Relaxed structures: Cr6IrRh

Biaxial strain was applied to Cr6IrRh in the (001) plane. Positive strain is tensile. The atoms and the rest of the lattice relaxed, so that the only stress is the imposed one.

Cr6IrRh (Pm-3), -2% biaxial strain in the (001) plane, relaxed in r2SCAN (VASP):
{"group": "Pmmm", "cell": {"a": 4.504, "b": 4.504, "c": 4.677}, "sites": [["Cr", "2j", 0.2462, 0, 0.5], ["Cr", "2o", 0.5, 0.2582, 0], ["Cr", "2r", 0, 0.5, 0.2533], ["Ir", "1a", 0, 0, 0], ["Rh", "1h", 0.5, 0.5, 0.5]]}

Cr6IrRh (Pm-3), -2% biaxial strain in the (001) plane, relaxed in PBEsol (Quantum ESPRESSO):
{"group": "Pmmm", "cell": {"a": 4.491, "b": 4.491, "c": 4.66}, "sites": [["Cr", "2j", 0.2463, 0, 0.5], ["Cr", "2o", 0.5, 0.2562, 0], ["Cr", "2r", 0, 0.5, 0.2517], ["Ir", "1a", 0, 0, 0], ["Rh", "1h", 0.5, 0.5, 0.5]]}

Cr6IrRh (Pm-3), -1% biaxial strain in the (001) plane, relaxed in r2SCAN (VASP):
{"group": "Pmmm", "cell": {"a": 4.55, "b": 4.55, "c": 4.635}, "sites": [["Cr", "2j", 0.248, 0, 0.5], ["Cr", "2o", 0.5, 0.2543, 0], ["Cr", "2r", 0, 0.5, 0.2518], ["Ir", "1a", 0, 0, 0], ["Rh", "1h", 0.5, 0.5, 0.5]]}

Cr6IrRh (Pm-3), -1% biaxial strain in the (001) plane, relaxed in PBEsol (Quantum ESPRESSO):
{"group": "Pmmm", "cell": {"a": 4.537, "b": 4.537, "c": 4.62}, "sites": [["Cr", "2j", 0.2487, 0, 0.5], ["Cr", "2o", 0.5, 0.2542, 0], ["Cr", "2r", 0, 0.5, 0.2518], ["Ir", "1a", 0, 0, 0], ["Rh", "1h", 0.5, 0.5, 0.5]]}

Cr6IrRh (Pm-3), +1% biaxial strain in the (001) plane, relaxed in r2SCAN (VASP):
{"group": "Pmmm", "cell": {"a": 4.559, "b": 4.642, "c": 4.642}, "sites": [["Cr", "2j", 0.2501, 0, 0.5], ["Cr", "2o", 0.5, 0.2538, 0], ["Cr", "2r", 0, 0.5, 0.2462], ["Ir", "1a", 0, 0, 0], ["Rh", "1h", 0.5, 0.5, 0.5]]}

Cr6IrRh (Pm-3), +1% biaxial strain in the (001) plane, relaxed in PBEsol (Quantum ESPRESSO):
{"group": "Pmmm", "cell": {"a": 4.547, "b": 4.629, "c": 4.629}, "sites": [["Cr", "2j", 0.2516, 0, 0.5], ["Cr", "2o", 0.5, 0.2539, 0], ["Cr", "2r", 0, 0.5, 0.248], ["Ir", "1a", 0, 0, 0], ["Rh", "1h", 0.5, 0.5, 0.5]]}

Cr6IrRh (Pm-3), +2% biaxial strain in the (001) plane, relaxed in r2SCAN (VASP):
{"group": "Pmmm", "cell": {"a": 4.524, "b": 4.688, "c": 4.688}, "sites": [["Cr", "2j", 0.2502, 0, 0.5], ["Cr", "2o", 0.5, 0.2566, 0], ["Cr", "2r", 0, 0.5, 0.2426], ["Ir", "1a", 0, 0, 0], ["Rh", "1h", 0.5, 0.5, 0.5]]}

Cr6IrRh (Pm-3), +2% biaxial strain in the (001) plane, relaxed in PBEsol (Quantum ESPRESSO):
{"group": "Pmmm", "cell": {"a": 4.514, "b": 4.675, "c": 4.675}, "sites": [["Cr", "2j", 0.2514, 0, 0.5], ["Cr", "2o", 0.5, 0.2556, 0], ["Cr", "2r", 0, 0.5, 0.2447], ["Ir", "1a", 0, 0, 0], ["Rh", "1h", 0.5, 0.5, 0.5]]}

Cr6IrRh (Pm-3), +2% biaxial strain in the (001) plane, other dimensions held, relaxed in r2SCAN (VASP):
{"group": "Pmmm", "cell": {"a": 4.596, "b": 4.688, "c": 4.688}, "sites": [["Cr", "2j", 0.2487, 0, 0.5], ["Cr", "2o", 0.5, 0.253, 0], ["Cr", "2r", 0, 0.5, 0.244], ["Ir", "1a", 0, 0, 0], ["Rh", "1h", 0.5, 0.5, 0.5]]}

Cr6IrRh (Pm-3), +2% biaxial strain in the (001) plane, other dimensions held, relaxed in PBEsol (Quantum ESPRESSO):
{"group": "Pmmm", "cell": {"a": 4.583, "b": 4.675, "c": 4.675}, "sites": [["Cr", "2j", 0.2508, 0, 0.5], ["Cr", "2o", 0.5, 0.2539, 0], ["Cr", "2r", 0, 0.5, 0.2463], ["Ir", "1a", 0, 0, 0], ["Rh", "1h", 0.5, 0.5, 0.5]]}
